Orthorhombic CuCrSiO4 from first principles

The starting structure is that of LiInGeO4 (Pnma), with In replaced by Cr, Li replaced by Cu, and Ge replaced by Si.

VASP relaxed the atoms and the lattice in PBE+U, with PBE PAW potentials (O, Si, Cr_pv, Cu), a 520 eV cutoff, Gaussian smearing of 0.05 eV, U = 3.7 eV on Cr d and 2×4×5 k-points along the computed cell's own vectors. r2SCAN was run once at that geometry, with no U, from the same starting spins. Its potential for Cr has the 3p shell in the core. The spins are collinear and spin–orbit coupling is left out, so no moment has an orbital part. An atom's moment is the part within a sphere round it, so the atoms' moments needn't add up to the cell's. In a test, such moments on V to Ni lay typically 0.2 to 0.4 μB from measured ordered moments. In a test, a search of spin orders like the one below ended with antiparallel spins for three in four known antiferromagnets, and with parallel ones for seven in eight ferromagnets.

Computing times, on virtual CPUs of a shared server
Method | k-points | Work | Runs | Total CPU time
PBE+U (VASP) | 2×4×5 | 1 cell of 28 atoms, relaxed | 5 | 10 h
r2SCAN (VASP) | 2×4×5 | 1 cell of 28 atoms, fixed geometry | 1 | 7.3 h
A total includes any relaxation, mostly from another method's geometry, and further runs for band edges, spin states, other properties or references, whose cells and meshes can differ.

A machine-learned potential finds that the relaxed structure, once disturbed, distorts and gains about 31 meV per atom or more. In a metal, r2SCAN tends to overstate moments. The PBE+U formation energy is against the pure elements, each relaxed by the same method but with no U on Cr. It includes the fitted corrections of Wang et al. (2021) that the Materials Project uses: −0.687 eV for each O and −1.999 eV for each Cr. In a test on known compounds, such values lay typically 0.05 eV per atom from measured enthalpies, and over 0.18 in one case of ten. It doesn't show whether the crystal is stable against other compounds.

Net spin moment of the 28-atom cell: PBE+U gives 12.00 μB, r2SCAN gives 12.00 μB
Formation energy: PBE+U gives −2.200 eV/atom
Volume: PBE+U gives 10.80 Å³ per atom

In PBE+U the state given has parallel spins, and no gap or one of under 0.1 eV. Its spins started with sizes of 4 μB on Cr and 1 μB on Cu. The crystal was first relaxed from a start with parallel spins, and two other patterns of signs were then tried at that geometry. The first state is the one given. The nearest other had antiparallel spins that cancel, and lay 6 meV per atom of Cr above it. So small a difference leaves the true order open. The relaxation kept the symmetry of the atoms and their starting spins. Any distortions of under 0.02 Å were then averaged out.

The crystal is orthorhombic, Pnma (No. 62), with a = 10.487 Å, b = 5.864 Å, c = 4.917 Å. These and the sites are of the conventional cell, and the computed one has 28 atoms.

Element | Site | Position | Spin moment in PBE+U (μB) | Spin moment in r2SCAN (μB)
O | 8d | 0.1782, 0.0371, 0.2967 | −0.03 | −0.01
O | 4c | 0.1077, 1/4, 0.7828 | −0.02 | −0.01
O | 4c | 0.4504, 1/4, 0.1596 | −0.01 | 0.00
Si | 4c | 0.0987, 1/4, 0.4488 | 0.01 | 0.01
Cr | 4c | 0.2717, 1/4, 0.0052 | 3.07 | 3.00
Cu | 4a | 0, 0, 0 | −0.09 | −0.08